Relaxed structures: TaAl3

One point defect at a time was put into TaAl3: Al vacancy (site 1 of 2); Ta-on-Al antisite (site 2 of 2); Ta vacancy. The perfect cell has 36 atoms. Its lattice was held, and the atoms relaxed.

A neutral Al vacancy (site 1 of 2) in TaAl3 (I4/mmm), 36-atom cell, relaxed in PBE (VASP):
{"group": "I4/mmm", "cell": {"a": 11.576, "c": 8.568}, "sites": [["Al", "4d", 0, 0.5, 0.25], ["Al", "8h", 0.1662, 0.1662, 0], ["Al", "8j", 0, 0.3307, 0.5], ["Al", "16k", 0.1666, 0.3334, 0.25], ["Al", "16n", 0, 0.1642, 0.2569], ["Ta", "2a", 0, 0, 0], ["Ta", "8h", 0.1688, 0.1688, 0.5], ["Ta", "8i", 0, 0.3342, 0]]}

A neutral Ta-on-Al antisite (site 2 of 2) in TaAl3 (I4/mmm), 36-atom cell, relaxed in PBE (VASP):
{"group": "I-4m2", "cell": {"a": 11.576, "c": 8.568}, "sites": [["Al", "2a", 0, 0, 0], ["Al", "2c", 0, 0.5, 0.25], ["Al", "8g", 0.1659, 0.1659, 0], ["Al", "8g", 0.1694, 0.1694, 0.5], ["Al", "8h", 0.1669, 0.3331, 0.75], ["Al", "8i", 0, 0.1668, 0.2553], ["Al", "8i", 0, 0.3333, 0.0002], ["Al", "8i", 0, 0.3343, 0.4976], ["Ta", "2b", 0, 0, 0.5], ["Ta", "2d", 0, 0.5, 0.75], ["Ta", "8h", 0.1664, 0.3336, 0.25], ["Ta", "8i", 0, 0.1667, 0.7468]]}

A neutral Ta vacancy in TaAl3 (I4/mmm), 36-atom cell, relaxed in PBE (VASP):
{"group": "I4/mmm", "cell": {"a": 11.576, "c": 8.568}, "sites": [["Al", "2b", 0, 0, 0.5], ["Al", "4d", 0, 0.5, 0.25], ["Al", "8h", 0.1585, 0.1585, 0], ["Al", "8j", 0, 0.3331, 0.5], ["Al", "16k", 0.1671, 0.3329, 0.25], ["Al", "16n", 0, 0.1676, 0.2516], ["Ta", "8h", 0.1671, 0.1671, 0.5], ["Ta", "8i", 0, 0.3322, 0]]}
